Crystal record: MgCo4Ga3 (R-3m)

The starting structure is a calculated one from the Alexandria database (agm005946808).

How was it computed?
We optimised the atoms and lattice with plane-wave r2SCAN in VASP, keeping the symmetry. We then ran RPA@r2SCAN (VASP) on the result. For comparison we relaxed it with PBEsol (GPAW) and the machine-learned potential PET-OMat-S.

Computing times, on virtual CPUs of a shared Intel Xeon server
Method | k-points | One run
r2SCAN (VASP) | 12×12×12 | not given
r2SCAN (GPAW) | 12×12×12 | 24 min on 8 CPUs
PBEsol (GPAW) | 12×12×12 | 6.2 min on 8 CPUs
OFR2 (VASP) | 12×12×12 | not given
RPA@r2SCAN (VASP) | n/a | not given
PET-OMat-S | n/a | under 1 s on 1 CPU
PBEsol+DMFT (w2dynamics) | 10×10×10 | not given
One run is the wall time to compute the 8-atom cell from scratch, at fixed geometry with those k-points, plus any analysis of its bands, orbitals and charges, which differs between methods. The RPA's time for a cell covers about twenty starts of its program, on the primitive cell and several k-meshes, which count as one run. DMFT's k-points and times are for primitive cells, which can have fewer atoms, and one run covers its bands and all the iterations of its loop.

The properties listed below are for a state with no moment on Co. The RPA's numerical error is about 5 meV per atom in a crystal with a clear gap and 15 in one without, or at times three times that, so it doesn't resolve smaller differences. Its formation energies count from magnetic elements whose own energies can be 0.1 to 0.2 eV per atom off. The density of states is a broadened average over interpolated bands, and can be 20% or more from the value at the Fermi level itself.

Where are the atoms?
data_MgCo4Ga3
_symmetry_space_group_name_H-M 'R-3m'
_symmetry_Int_Tables_number 166
_cell_length_a 4.054
_cell_length_b 4.054
_cell_length_c 19.859
_cell_angle_alpha 90
_cell_angle_beta 90
_cell_angle_gamma 120
loop_
_atom_site_label
_atom_site_fract_x
_atom_site_fract_y
_atom_site_fract_z
Mg1 0 0 0
Co1 0 0 0.1281
Co2 0 0 0.3785
Ga1 0 0 0.5
Ga2 0 0 0.253

What does the calculation predict?
Formation energy (eV/atom): r2SCAN gives −0.152, PBEsol gives −0.249, RPA@r2SCAN gives −0.184, PET-OMat-S gives −0.226
Volume per atom (Å³): r2SCAN gives 11.77, PBEsol gives 11.87, PET-OMat-S gives 12.23
Bulk modulus (GPa): PET-OMat-S gives 155
Density of states at E_F (states/eV per atom): r2SCAN gives 0.29, PBEsol gives 0.34

It has no band gap in r2SCAN, and the states at the Fermi level are mainly Co d. Dynamical mean-field theory (PBEsol+DMFT in w2dynamics; U = 7.3 eV and J = 0.88 eV on Co d) describes the paramagnet at 600 K. Such results depend on U and J. The paramagnet is a Fermi liquid. It has a mass enhancement of 1.5 and no large unscreened d moment.

What is known of its stability?
At 0 K, PET-OMat-S finds no imaginary vibration in a supercell of 32 atoms.